MgCoMn2B (P4/mmm)

This crystal was modelled from MgCoNi2B (P4/mmm) by replacing Ni by Cu, then replacing Cu by Mn.

Our DFT code relaxed the cell in r2SCAN, with our DFT code's soft PAW datasets, plane waves to 500 eV, Gaussian smearing of 0.1 eV. A copy was also relaxed with the hybrid HSE06 (our DFT code) and PBEsol (our DFT code).

Computing times, on virtual CPUs of a shared Intel Xeon server
Method | k-points | One run
r2SCAN (our DFT code) | 10×10×10 | 2.9 min on 1 CPU
r2SCAN (VASP) | 10×10×10 | not given
PBEsol (our DFT code) | 10×10×10 | 1.7 min on 1 CPU
r2SCAN (our DFT code, second run) | 10×10×10 | 96 s on 1 CPU
HSE06 (our DFT code) | 10×10×10 | 93 s on 12 CPUs
PBEsol+DMFT (w2dynamics) | 14×12×12 | not given
One run is the wall time to compute the 5-atom cell from scratch, at fixed geometry with those k-points, plus any analysis of its bands, orbitals and charges, which differs between methods. DMFT's k-points and times are for primitive cells, which can have fewer atoms, and one run covers its bands and all the iterations of its loop.

r2SCAN tends to overstate a metal's moments. The formation energy's elemental references include antiferromagnetic fcc Mn. HSE06 tends to make a metal's bands too wide and its moments too large, so a GGA is often nearer to measurement. The density of states is a broadened average over interpolated bands, and can be 20% or more from the value at the Fermi level itself. Bulk MgCoMn2B was computed with parallel spins. At its relaxed geometry under PBEsol, one antiparallel start ends about 70 meV per magnetic atom higher, and no other order was tried. That test may not hold for r2SCAN, which finds much larger moments.

The crystal is tetragonal (P4/mmm). Its primitive cell in extended XYZ format, in Å:
5
Lattice="4.1639 0 0 0 4.1639 0 0 0 3.7904" pbc="T T T"
B 2.082 2.082 1.895
Mg 0 0 0
Co 2.082 2.082 0
Mn 0 2.082 1.895
Mn 2.082 0 1.895

At 0 K, PBEsol finds no imaginary vibration at the zone centre, though the machine-learned potential PET-OMat-S finds a vibration that is very soft or unstable.

Formation energy (eV/atom): r2SCAN gives −0.062, HSE06 gives 0.031, PBEsol gives 0.036
Spin moment per atom (μB): r2SCAN gives 1.59, HSE06 gives 1.79, PBEsol gives 1.21
Volume per atom (Å³): r2SCAN gives 13.14, HSE06 gives 13.97, PBEsol gives 11.99
Density of states at E_F (states/eV per atom): r2SCAN gives 0.32, HSE06 gives 0.34, PBEsol gives 0.50
Highest phonon at Γ (cm⁻¹): PBEsol gives 723

It has no band gap in r2SCAN, and the states at the Fermi level are mainly Mn d and Co d. It has none in HSE06 either. Dynamical mean-field theory (PBEsol+DMFT in w2dynamics; U = 7.3 eV and J = 0.88 eV on Co d; U = 6 eV and J = 0.76 eV on Mn d) describes the paramagnet at 600 K. Such results depend on U and J. The paramagnet is a bad metal, in which d electrons of Mn scatter too strongly to form quasiparticles, so it has no mass enhancement. It has unscreened d moments of up to 3.1 μB.